Computed properties of K2Ga2IBr5 (P1)

This crystal was built from KInCl3 (R3) by replacing Cl by I, then replacing 83.3% of the I by Br in an ordered pattern, then replacing In by Ga.

Method
The geometry is from PBEsol (our DFT code, 420 eV cutoff). Single-point runs followed with G0W0@HSE06 (VASP).

Computing times, on virtual CPUs of a shared AMD EPYC server
Method | k-points | One run
PBEsol (our DFT code) | 4×4×4 | 98 s on 1 CPU
MN15-L (VASP) | 4×4×4 | not given
r2SCAN (our DFT code) | 4×4×4 | 63 s on 1 CPU
M05-2X (VASP) | 2×2×2 | not given
G0W0@HSE06 (VASP) | 2×2×2 | not given
evGW0@r2SCAN (VASP) | 2×2×2 | not given
One run is the wall time to compute the 10-atom cell from scratch, at fixed geometry with those k-points, plus any analysis of its bands, orbitals and charges, which differs between methods.

An atom moved by 0.9 Å as the cell relaxed, so its bonds may not be those that it was built with. The G0W0@HSE06 gap is rough, as its basis and k-mesh aren't fully converged. Spin-orbit coupling is left out of the properties listed below, though the crystal holds I. The formation energy's elemental references include the Br2 molecule and the I2 molecule.

Properties
Property | Method and value
Band gap (eV) | PBEsol gives 0.75, G0W0@HSE06 gives 2.28
Formation energy (eV/atom) | PBEsol gives −1.188
Volume per atom (Å³) | PBEsol gives 32.74
Bulk modulus (GPa) | PBEsol gives 13

In PBEsol the gap is indirect; the valence edge is mainly Ga s and Br p; the conduction edge is mainly Ga s and Br p. The self-consistent evGW0@r2SCAN in the program VASP gives a band gap of 2.28 eV. M05-2X typically makes a semiconductor's gap 2.1 eV too wide. The hybrid M05-2X in the program VASP disagrees on the band gap, giving 3.58 eV. Local-orbital LDA in the program CP2K disagrees on the volume per atom, giving 30.28 Å³. The hybrid HSE06 in our DFT code has no result, as its relaxation didn't settle in 14 steps. The hybrid HSE06 in the program VASP has no result, as its relaxation didn't settle in 14 steps.

Stability
At 0 K, PBEsol finds no imaginary vibration at the zone centre.

Structure
{"space_group": "P1 (No. 1)", "abc_angstrom": [7.357, 7.487, 7.582], "angles": [114.9, 90.16, 117.05], "sites": [["Br", "1a", 0.1488, 0.5501, 0.5345], ["Br", "1a", 0.9993, 0.3406, 0.881], ["Br", "1a", 0.5374, 0.8731, 0.0124], ["I", "1a", 0.0116, 0.9087, 0.3638], ["Br", "1a", 0.4537, 0.3014, 0.9124], ["Br", "1a", 0.5715, 0.4518, 0.5321], ["K", "1a", 0.0065, 0.8793, 0.8898], ["K", "1a", 0.5527, 0.9723, 0.4946], ["Ga", "1a", 0.7987, 0.4284, 0.2125], ["Ga", "1a", 0.3274, 0.479, 0.7593]]}